MnLi5 (Cmmm)

This crystal was modelled from CoPd5 (Cmmm) by replacing Co by Mn, then replacing Pd by Pt, then replacing Pt by Li.

The geometry is from r2SCAN (our DFT code, 500 eV cutoff) under symmetry constraints. Values from the hybrid HSE06 (our DFT code) and PBEsol (our DFT code) follow a separate relaxation.

Computing times, on virtual CPUs of a shared AMD EPYC server
Method | k-points | One run
r2SCAN (our DFT code) | 10×10×10 | 2 min on 1 CPU
PBEsol (our DFT code) | 10×10×10 | 52 s on 1 CPU
MS-B86bl (VASP) | 10×10×10 | not given
r2SCAN+rVV10 (our DFT code) | 10×10×10 | 54 s on 1 CPU
HSEsol (our DFT code) | 8×8×8 | 52 s on 8 CPUs
HSE06 (our DFT code) | 8×8×8 | 54 s on 8 CPUs
PBEsol+DMFT (w2dynamics) | 10×8×10 | not given
One run is the wall time to compute the 6-atom cell from scratch, at fixed geometry with those k-points, plus any analysis of its bands, orbitals and charges, which differs between methods. DMFT's k-points and times are for primitive cells, which can have fewer atoms, and one run covers its bands and all the iterations of its loop.

r2SCAN tends to overstate a metal's moments. The formation energy's elemental references include antiferromagnetic fcc Mn. HSE06 tends to make a metal's bands too wide and its moments too large, so a GGA is often nearer to measurement. The density of states is a broadened average over interpolated bands, and can be 20% or more from the value at the Fermi level itself. Bulk MnLi5 was computed with parallel spins. At its relaxed geometry under PBEsol, the lower of two antiparallel starts ends about 35 meV per magnetic atom lower, so the moment, gap and stability given are not the ground state's.

Formation energy (eV/atom): r2SCAN gives 0.111, HSE06 gives 0.076, PBEsol gives 0.270
Spin moment per atom (μB): r2SCAN gives 0.72, HSE06 gives 0.79, PBEsol gives 0.67
Volume per atom (Å³): r2SCAN gives 19.08, HSE06 gives 19.51, PBEsol gives 17.83
Bulk modulus (GPa): PBEsol gives 19
Density of states at E_F (states/eV per atom): r2SCAN gives 0.48, HSE06 gives 0.40, PBEsol gives 0.69
Highest phonon at Γ (cm⁻¹): r2SCAN gives 369, HSE06 gives 354, PBEsol gives 379

It has no band gap in r2SCAN. It has none in HSEsol or HSE06 either. The machine-learned potential MACE-MPA-0 has no result, as it relaxes the crystal to another structure. Dynamical mean-field theory (PBEsol+DMFT in w2dynamics; U = 6 eV and J = 0.76 eV on Mn d) describes the paramagnet at 600 K. Such results depend on U and J. The paramagnet is a metal whose carriers scatter strongly off the large moments of Mn, so no mass enhancement is given. It has unscreened d moments of up to 3.9 μB.

At 0 K, r2SCAN finds no imaginary vibration at the zone centre. In r2SCAN it is unstable against its elements.

Orthorhombic, Cmmm (No. 65), with a = 4.061 Å, b = 13.181 Å, c = 4.279 Å
Mn 2a (0, 0, 0)
Li 2c (0, 1/2, 1/2), 4i (0, 0.3370, 0), 4j (0, 0.1615, 1/2)